Relaxed structures: Ti2SiGe

In Ti2SiGe, every Ti atom was replaced by Zr, Hf or W. Each began in the structure of Ti2SiGe, and the atoms and the lattice relaxed within its symmetry.

Ti2SiGe (C2/m), relaxed in r2SCAN (VASP):
{"group": "C2/m", "cell": {"a": 4.4, "b": 3.669, "c": 7.562, "beta": 94.3}, "sites": [["Ge", "2d", 0, 0.5, 0.5], ["Si", "2b", 0, 0.5, 0], ["Ti", "4i", 0.0048, 0, 0.241]]}

Ti2SiGe (C2/m), relaxed in LAK (VASP):
{"group": "C2/m", "cell": {"a": 4.416, "b": 3.707, "c": 7.618, "beta": 94.18}, "sites": [["Ge", "2d", 0, 0.5, 0.5], ["Si", "2b", 0, 0.5, 0], ["Ti", "4i", 0.006, 0, 0.2397]]}

Ti2SiGe (C2/m), relaxed in optB88-vdW (CP2K):
{"group": "C2/m", "cell": {"a": 4.502, "b": 3.685, "c": 7.594, "beta": 95.68}, "sites": [["Ge", "2d", 0, 0.5, 0.5], ["Si", "2b", 0, 0.5, 0], ["Ti", "4i", 0.0049, 0, 0.2394]]}

Zr2SiGe (C2/m), unstable to distortion according to a learned potential, relaxed in PBEsol (GPAW):
{"group": "C2/m", "cell": {"a": 4.854, "b": 3.921, "c": 7.644, "beta": 96.23}, "sites": [["Ge", "2d", 0, 0.5, 0.5], ["Si", "2b", 0, 0.5, 0], ["Zr", "4i", 0.0002, 0, 0.756]]}

Zr2SiGe (C2/m), unstable to distortion according to a learned potential, relaxed in optB88-vdW (CP2K):
{"group": "C2/m", "cell": {"a": 5.129, "b": 3.987, "c": 7.606, "beta": 97.97}, "sites": [["Ge", "2d", 0, 0.5, 0.5], ["Si", "2b", 0, 0.5, 0], ["Zr", "4i", 0.002, 0, 0.7568]]}

Hf2SiGe (C2/m), unstable to distortion according to a learned potential, relaxed in r2SCAN (VASP):
{"group": "C2/m", "cell": {"a": 4.929, "b": 3.888, "c": 7.541, "beta": 90.21}, "sites": [["Ge", "2d", 0, 0.5, 0.5], ["Hf", "4i", 0.0251, 0, 0.2442], ["Si", "2b", 0, 0.5, 0]]}

Hf2SiGe (C2/m), unstable to distortion according to a learned potential, relaxed in PBEsol (GPAW):
{"group": "C2/m", "cell": {"a": 4.8, "b": 3.889, "c": 7.594, "beta": 90.69}, "sites": [["Ge", "2d", 0, 0.5, 0.5], ["Hf", "4i", 0.0257, 0, 0.2433], ["Si", "2b", 0, 0.5, 0]]}

Hf2SiGe (C2/m), unstable to distortion according to a learned potential, relaxed in optB88-vdW (CP2K):
{"group": "C2/m", "cell": {"a": 5.009, "b": 3.915, "c": 7.591, "beta": 90.13}, "sites": [["Ge", "2d", 0, 0.5, 0.5], ["Hf", "4i", 0.0236, 0, 0.2424], ["Si", "2b", 0, 0.5, 0]]}

W2SiGe (started in C2/m), unstable to distortion according to a learned potential, relaxed in PBEsol (GPAW) (doubtful: it relaxed to a cell whose proportions differ from the given one's by over 8%):
{"group": "Cmmm", "cell": {"a": 3.222, "b": 4.591, "c": 8.023}, "sites": [["Ge", "2d", 0, 0, 0.5], ["Si", "2a", 0, 0, 0], ["W", "4l", 0, 0.5, 0.2419]]}

W2SiGe (started in C2/m), unstable to distortion according to a learned potential, relaxed in LAK (VASP):
{"group": "Cmmm", "cell": {"a": 3.29, "b": 4.586, "c": 8.011}, "sites": [["Ge", "2d", 0, 0, 0.5], ["Si", "2a", 0, 0, 0], ["W", "4l", 0, 0.5, 0.2404]]}

W2SiGe (C2/m), unstable to distortion according to a learned potential, relaxed in optB88-vdW (CP2K):
{"group": "C2/m", "cell": {"a": 4.69, "b": 3.252, "c": 8.109, "beta": 90.02}, "sites": [["Ge", "2d", 0, 0.5, 0.5], ["Si", "2b", 0, 0.5, 0], ["W", "4i", 0.0001, 0, 0.239]]}

Hf2SiGe (C2/m), held on the lattice of Ti2SiGe, relaxed in r2SCAN (VASP):
{"group": "C2/m", "cell": {"a": 4.399, "b": 3.669, "c": 7.563, "beta": 94.3}, "sites": [["Ge", "2d", 0, 0.5, 0.5], ["Hf", "4i", 0.0009, 0, 0.2434], ["Si", "2b", 0, 0.5, 0]]}

Hf2SiGe (C2/m), held on the lattice of Ti2SiGe, relaxed in PBEsol (GPAW):
{"group": "C2/m", "cell": {"a": 4.366, "b": 3.642, "c": 7.531, "beta": 95.09}, "sites": [["Ge", "2d", 0, 0.5, 0.5], ["Hf", "4i", 0.001, 0, 0.2435], ["Si", "2b", 0, 0.5, 0]]}

Hf2SiGe (C2/m), held on the lattice of Ti2SiGe, relaxed in optB88-vdW (CP2K):
{"group": "C2/m", "cell": {"a": 4.502, "b": 3.685, "c": 7.594, "beta": 95.68}, "sites": [["Ge", "2d", 0, 0.5, 0.5], ["Hf", "4i", 0.0025, 0, 0.242], ["Si", "2b", 0, 0.5, 0]]}
